Relaxed structures: MgO

The crystal structure of MgO was changed from P63/mmc to Pm-3n, wurtzite or rocksalt. The composition was held, and the atoms and the lattice relaxed within each structure's symmetry.

MgO (P63/mmc), started as P63/mmc, relaxed in LDA (VASP):
{"group": "P6_3/mmc", "cell": {"a": 3.456, "c": 4.139}, "sites": [["Mg", "2d", "1/3", "2/3", 0.75], ["O", "2c", "1/3", "2/3", 0.25]]}

MgO (Pm-3n), relaxed in LDA (VASP):
{"group": "Pm-3n", "cell": {"a": 5.53}, "sites": [["Mg", "6c", 0, 0.5, 0.25], ["O", "6d", 0, 0.25, 0.5]]}

MgO (Fm-3m), relaxed in LDA (VASP):
{"group": "Fm-3m", "cell": {"a": 4.162}, "sites": [["Mg", "4a", 0, 0, 0], ["O", "4b", 0, 0, 0.5]]}
